Relaxed structures: V12AlSn3

Biaxial strain was applied to V12AlSn3 in the (100) plane. Positive strain is tensile. The atoms and the rest of the lattice relaxed, so that the only stress is the imposed one.

V12AlSn3 (Pmmm), relaxed in r2SCAN (VASP):
{"group": "Pmmm", "cell": {"a": 4.914, "b": 4.933, "c": 9.726}, "sites": [["Al", "1h", 0.5, 0.5, 0.5], ["Sn", "1f", 0.5, 0.5, 0], ["Sn", "2q", 0, 0, 0.2513], ["V", "2i", 0.249, 0, 0], ["V", "2j", 0.2699, 0, 0.5], ["V", "2r", 0, 0.5, 0.128], ["V", "2r", 0, 0.5, 0.3806], ["V", "4v", 0.5, 0.2517, 0.2592]]}

V12AlSn3 (Pmmm), relaxed in PBE (VASP):
{"group": "Pmmm", "cell": {"a": 4.922, "b": 4.956, "c": 9.805}, "sites": [["Al", "1h", 0.5, 0.5, 0.5], ["Sn", "1f", 0.5, 0.5, 0], ["Sn", "2q", 0, 0, 0.2515], ["V", "2i", 0.2484, 0, 0], ["V", "2j", 0.2704, 0, 0.5], ["V", "2r", 0, 0.5, 0.1279], ["V", "2r", 0, 0.5, 0.3803], ["V", "4v", 0.5, 0.255, 0.2592]]}

V12AlSn3 (Pmmm), +0.75% biaxial strain in the (100) plane, relaxed in r2SCAN (VASP):
{"group": "Pmmm", "cell": {"a": 4.868, "b": 4.972, "c": 9.797}, "sites": [["Al", "1h", 0.5, 0.5, 0.5], ["Sn", "1f", 0.5, 0.5, 0], ["Sn", "2q", 0, 0, 0.2512], ["V", "2i", 0.2492, 0, 0], ["V", "2j", 0.2708, 0, 0.5], ["V", "2r", 0, 0.5, 0.1295], ["V", "2r", 0, 0.5, 0.3776], ["V", "4v", 0.5, 0.2566, 0.2595]]}

V12AlSn3 (Pmmm), +0.75% biaxial strain in the (100) plane, relaxed in PBE (VASP):
{"group": "Pmmm", "cell": {"a": 4.877, "b": 4.993, "c": 9.878}, "sites": [["Al", "1h", 0.5, 0.5, 0.5], ["Sn", "1f", 0.5, 0.5, 0], ["Sn", "2q", 0, 0, 0.2514], ["V", "2i", 0.2484, 0, 0], ["V", "2j", 0.2708, 0, 0.5], ["V", "2r", 0, 0.5, 0.1298], ["V", "2r", 0, 0.5, 0.3776], ["V", "4v", 0.5, 0.26, 0.2596]]}

V12AlSn3 (Pmmm), +1.5% biaxial strain in the (100) plane, relaxed in r2SCAN (VASP):
{"group": "Pmmm", "cell": {"a": 4.829, "b": 5.009, "c": 9.87}, "sites": [["Al", "1h", 0.5, 0.5, 0.5], ["Sn", "1f", 0.5, 0.5, 0], ["Sn", "2q", 0, 0, 0.2511], ["V", "2i", 0.2492, 0, 0], ["V", "2j", 0.2708, 0, 0.5], ["V", "2r", 0, 0.5, 0.1307], ["V", "2r", 0, 0.5, 0.3756], ["V", "4v", 0.5, 0.2607, 0.2596]]}

V12AlSn3 (Pmmm), +1.5% biaxial strain in the (100) plane, relaxed in PBE (VASP):
{"group": "Pmmm", "cell": {"a": 4.841, "b": 5.03, "c": 9.952}, "sites": [["Al", "1h", 0.5, 0.5, 0.5], ["Sn", "1f", 0.5, 0.5, 0], ["Sn", "2q", 0, 0, 0.2513], ["V", "2i", 0.2482, 0, 0], ["V", "2j", 0.2705, 0, 0.5], ["V", "2r", 0, 0.5, 0.1313], ["V", "2r", 0, 0.5, 0.3755], ["V", "4v", 0.5, 0.263, 0.2599]]}

V12AlSn3 (Pmmm), +2.25% biaxial strain in the (100) plane, relaxed in r2SCAN (VASP):
{"group": "Pmmm", "cell": {"a": 4.797, "b": 5.046, "c": 9.943}, "sites": [["Al", "1h", 0.5, 0.5, 0.5], ["Sn", "1f", 0.5, 0.5, 0], ["Sn", "2q", 0, 0, 0.251], ["V", "2i", 0.2491, 0, 0], ["V", "2j", 0.2708, 0, 0.5], ["V", "2r", 0, 0.5, 0.1318], ["V", "2r", 0, 0.5, 0.3739], ["V", "4v", 0.5, 0.2635, 0.2597]]}

V12AlSn3 (Pmmm), +2.25% biaxial strain in the (100) plane, relaxed in PBE (VASP):
{"group": "Pmmm", "cell": {"a": 4.811, "b": 5.067, "c": 10.026}, "sites": [["Al", "1h", 0.5, 0.5, 0.5], ["Sn", "1f", 0.5, 0.5, 0], ["Sn", "2q", 0, 0, 0.2512], ["V", "2i", 0.2471, 0, 0], ["V", "2j", 0.2698, 0, 0.5], ["V", "2r", 0, 0.5, 0.1328], ["V", "2r", 0, 0.5, 0.3735], ["V", "4v", 0.5, 0.2654, 0.2602]]}

V12AlSn3 (Pmmm), +2.25% biaxial strain in the (100) plane, other dimensions held, relaxed in r2SCAN (VASP):
{"group": "Pmmm", "cell": {"a": 4.913, "b": 5.046, "c": 9.943}, "sites": [["Al", "1h", 0.5, 0.5, 0.5], ["Sn", "1f", 0.5, 0.5, 0], ["Sn", "2q", 0, 0, 0.2511], ["V", "2i", 0.2484, 0, 0], ["V", "2j", 0.2718, 0, 0.5], ["V", "2r", 0, 0.5, 0.1298], ["V", "2r", 0, 0.5, 0.3761], ["V", "4v", 0.5, 0.2583, 0.2602]]}

V12AlSn3 (Pmmm), +2.25% biaxial strain in the (100) plane, other dimensions held, relaxed in PBE (VASP):
{"group": "Pmmm", "cell": {"a": 4.922, "b": 5.067, "c": 10.026}, "sites": [["Al", "1h", 0.5, 0.5, 0.5], ["Sn", "1f", 0.5, 0.5, 0], ["Sn", "2q", 0, 0, 0.2513], ["V", "2i", 0.2474, 0, 0], ["V", "2j", 0.272, 0, 0.5], ["V", "2r", 0, 0.5, 0.1305], ["V", "2r", 0, 0.5, 0.376], ["V", "4v", 0.5, 0.2618, 0.2605]]}
